Relaxed structures: LaCu6In6

In LaCu6In6, one Cu atom in 12 (site 1 of 2) was replaced by Mn, Ni or Au. All runs used one cell of 26 atoms, in which the atoms and the lattice relaxed.

LaCu6In6 (C2/m), relaxed in r2SCAN:
{"group": "C2/m", "cell": {"a": 10.704, "b": 9.335, "c": 5.425, "beta": 120.42}, "sites": [["Cu", "4e", 0.25, 0.25, 0], ["Cu", "4f", 0.25, 0.25, 0.5], ["Cu", "4i", 0.2352, 0, 0.7357], ["In", "4g", 0, 0.3459, 0], ["In", "4h", 0, 0.1911, 0.5], ["In", "4i", 0.16, 0.5, 0.6599], ["La", "2a", 0, 0, 0]]}

LaCu6In6 (C2/m), relaxed in PBEsol:
{"group": "C2/m", "cell": {"a": 10.624, "b": 9.262, "c": 5.376, "beta": 120.36}, "sites": [["Cu", "4e", 0.25, 0.25, 0], ["Cu", "4f", 0.25, 0.25, 0.5], ["Cu", "4i", 0.235, 0, 0.7355], ["In", "4g", 0, 0.3454, 0], ["In", "4h", 0, 0.1895, 0.5], ["In", "4i", 0.1604, 0.5, 0.6603], ["La", "2a", 0, 0, 0]]}

Mn substituting for Cu (site 1 of 2) in LaCu6In6 (C2/m), 1 in 12, spin-polarized, relaxed in r2SCAN:
26
Lattice="-2.7294 4.6311 -4.6766 2.7294 -4.6311 -4.6766 -8.1899 -4.6321 4.6766" pbc="T T T"
Cu -4.086 -2.308 -7
Cu -1.373 -2.32 -6.992
Cu 1.353 -2.32 -7.007
In -0.021 -0.043 -6.122
La -8.174 -4.624 -4.677
Cu 0.006 -2.488 -4.677
Cu -5.47 -2.431 -4.677
In -2.738 -1.481 -4.677
In -2.791 1.481 -4.677
In -5.44 0.014 -3.234
In -0.021 -0.043 -3.231
In -5.461 -4.601 -2.85
In 0.001 -4.644 -2.912
Cu -4.086 -2.308 -2.353
Cu -1.373 -2.32 -2.361
Cu -4.082 -6.933 -2.339
Cu -6.812 -2.302 -2.338
Cu 1.353 -2.32 -2.346
In -8.191 0.03 -1.826
In -2.729 -0.013 -1.765
In -2.71 -4.617 -1.443
In -5.455 -6.112 0
In -5.394 -3.15 0
Mn -8.194 -2.187 0
Cu -2.727 -2.178 0
La -5.475 0 0

Mn substituting for Cu (site 1 of 2) in LaCu6In6 (C2/m), 1 in 12, spin-polarized, relaxed in PBEsol:
26
Lattice="-2.6947 4.5928 -4.64 2.6947 -4.5928 -4.64 -8.0863 -4.594 4.64" pbc="T T T"
Cu 1.337 -2.288 -6.961
Cu -4.043 -2.299 -6.945
Cu -1.347 -2.293 -6.937
In -0.013 -0.012 -6.074
Cu 0.01 -2.458 -4.64
Cu -5.407 -2.412 -4.64
In -2.704 -1.477 -4.64
In -2.726 1.475 -4.64
In -5.377 0.014 -3.204
In -0.013 -0.012 -3.206
In -5.388 -4.584 -2.883
In -0.001 -4.605 -2.893
Cu -6.73 -2.295 -2.314
Cu -4.043 -2.299 -2.335
Cu -1.347 -2.293 -2.343
Cu 1.337 -2.288 -2.319
In -8.083 0.009 -1.757
In -2.695 -0.012 -1.747
In -2.682 -4.579 -1.436
La -5.389 -9.184 0
In -5.387 -6.066 0
In -5.358 -3.128 0
Mn -8.088 -2.168 0
Cu -2.693 -2.159 0
La -5.391 -0.01 0
Cu -6.73 -2.295 2.314

Ni substituting for Cu (site 1 of 2) in LaCu6In6 (C2/m), 1 in 12, relaxed in r2SCAN:
26
Lattice="-2.7014 4.6105 -4.6723 2.7014 -4.6105 -4.6723 -8.0917 -4.6031 4.6723" pbc="T T T"
Cu -1.341 -2.295 -7.005
Cu 1.343 -2.293 -6.996
Cu -5.404 -2.431 -4.672
Cu 0.001 -2.429 -4.672
In -2.698 -1.474 -4.672
In -2.642 1.494 -4.672
In -5.407 0.011 -3.236
In -5.39 -4.651 -2.944
In -0.001 -4.613 -2.866
Cu -6.735 -2.315 -2.353
Cu -4.034 -6.925 -2.32
Cu -4.053 -2.321 -2.346
Cu -1.341 -2.295 -2.34
Cu 1.343 -2.293 -2.348
Cu -6.755 2.29 -2.326
In -2.702 -0.003 -1.806
In -8.092 -0.041 -1.728
In -8.082 -4.557 -1.434
In -2.706 -4.6 -1.436
In -5.395 -6.072 0
In -5.446 -3.127 0
Ni -8.082 -2.175 0
Cu -2.696 -2.164 0
La -5.373 -0.005 0
La -0.024 -0.002 0
In -8.082 -4.557 1.434

Ni substituting for Cu (site 1 of 2) in LaCu6In6 (C2/m), 1 in 12, relaxed in PBEsol:
26
Lattice="-2.6776 4.5794 -4.6374 2.6776 -4.5794 -4.6374 -8.02 -4.5719 4.6374" pbc="T T T"
Cu -1.33 -2.279 -6.953
Cu 1.332 -2.278 -6.945
Cu -5.356 -2.417 -4.637
Cu 0.001 -2.415 -4.637
In -2.674 -1.467 -4.637
In -2.624 1.487 -4.637
In -5.357 0.01 -3.206
In -5.343 -4.617 -2.932
In -0.001 -4.581 -2.864
Cu -3.999 -6.877 -2.303
Cu -6.676 -2.298 -2.334
Cu -4.016 -2.304 -2.328
Cu -1.33 -2.279 -2.322
Cu 1.332 -2.278 -2.33
Cu -6.694 2.275 -2.31
In -2.678 -0.002 -1.773
In -8.02 -0.037 -1.705
In -2.68 -4.569 -1.431
In -8.013 -4.53 -1.428
In -5.347 -6.035 0
In -5.392 -3.102 0
Ni -8.012 -2.159 0
Cu -2.672 -2.149 0
La -5.329 -0.004 0
La -0.02 -0.002 0
In -8.013 -4.53 1.428

Au substituting for Cu (site 1 of 2) in LaCu6In6 (C2/m), 1 in 12, relaxed in r2SCAN:
26
Lattice="-2.7229 4.6378 -4.6911 2.7229 -4.6378 -4.6911 -8.1688 -4.6379 4.6911" pbc="T T T"
Cu -4.067 -2.307 -7.031
Cu 1.344 -2.341 -6.977
In -0.021 -0.042 -6.152
La -2.751 -4.632 -4.691
Cu -0.02 -2.459 -4.691
Cu -5.432 -2.45 -4.691
In -2.715 -1.482 -4.691
In -2.781 1.471 -4.691
In -5.427 -0.001 -3.245
In -0.021 -0.042 -3.23
In 0 -4.644 -2.924
In -5.448 -4.6 -2.819
Cu -6.793 -2.305 -2.412
Cu -4.067 -2.307 -2.351
Cu 1.344 -2.341 -2.406
Cu -4.07 -6.943 -2.279
Cu -1.375 -2.336 -2.348
Cu -4.098 2.302 -2.343
In -8.171 0.038 -1.872
In -2.723 -0.006 -1.767
In -2.704 -4.639 -1.446
In -5.459 -6.122 0
In -5.379 -3.148 0
Cu -2.72 -2.175 0
Au -8.16 -2.143 0
La -10.864 -0.003 0

Au substituting for Cu (site 1 of 2) in LaCu6In6 (C2/m), 1 in 12, relaxed in PBEsol:
26
Lattice="-2.6978 4.6058 -4.6545 2.6978 -4.6058 -4.6545 -8.0924 -4.6052 4.6545" pbc="T T T"
Cu -4.029 -2.289 -6.977
Cu 1.333 -2.325 -6.925
In -0.02 -0.041 -6.109
La -2.725 -4.6 -4.654
Cu -5.382 -2.437 -4.654
Cu -0.019 -2.444 -4.654
In -2.691 -1.476 -4.654
In -2.753 1.463 -4.654
In -5.377 -0.001 -3.215
In -0.02 -0.041 -3.2
In 0.001 -4.611 -2.916
In -5.397 -4.565 -2.813
Cu -6.731 -2.288 -2.389
Cu 1.333 -2.325 -2.384
Cu -4.034 -6.893 -2.266
Cu -4.029 -2.289 -2.332
Cu -1.362 -2.319 -2.33
Cu -4.06 2.286 -2.324
In -8.095 0.041 -1.842
In -2.697 -0.005 -1.738
In -2.68 -4.607 -1.439
In -5.406 -6.084 0
In -5.332 -3.124 0
Cu -2.694 -2.159 0
Au -8.086 -2.127 0
La -10.763 -0.003 0
